Relaxed structures: RuCo3Ni3

In RuCo3Ni3, every Ru atom was replaced by Fe, Pd or Ir. Each began in the structure of RuCo3Ni3, and the atoms and the lattice relaxed within its symmetry.

FeCo3Ni3 (R3m), spin-polarized, relaxed in PBEsol:
{"group": "R3m", "cell": {"a": 2.454, "c": 42.264}, "sites": [["Co", "3a", 0, 0, 0.0008], ["Co", "3a", 0, 0, 0.5705], ["Co", "3a", 0, 0, 0.857], ["Fe", "3a", 0, 0, 0.2856], ["Ni", "3a", 0, 0, 0.143], ["Ni", "3a", 0, 0, 0.4287], ["Ni", "3a", 0, 0, 0.7145]]}

PdCo3Ni3 (R3m), spin-polarized, relaxed in PBEsol:
{"group": "R3m", "cell": {"a": 2.517, "c": 42.655}, "sites": [["Co", "3a", 0, 0, 0.0039], ["Co", "3a", 0, 0, 0.5673], ["Co", "3a", 0, 0, 0.8555], ["Ni", "3a", 0, 0, 0.1424], ["Ni", "3a", 0, 0, 0.4293], ["Ni", "3a", 0, 0, 0.716], ["Pd", "3a", 0, 0, 0.2857]]}

IrCo3Ni3 (R3m), spin-polarized, relaxed in PBEsol:
{"group": "R3m", "cell": {"a": 2.534, "c": 42.255}, "sites": [["Co", "3a", 0, 0, 0.1442], ["Co", "3a", 0, 0, 0.4319], ["Co", "3a", 0, 0, 0.9971], ["Ir", "3a", 0, 0, 0.7142], ["Ni", "3a", 0, 0, 0.2843], ["Ni", "3a", 0, 0, 0.5709], ["Ni", "3a", 0, 0, 0.8575]]}
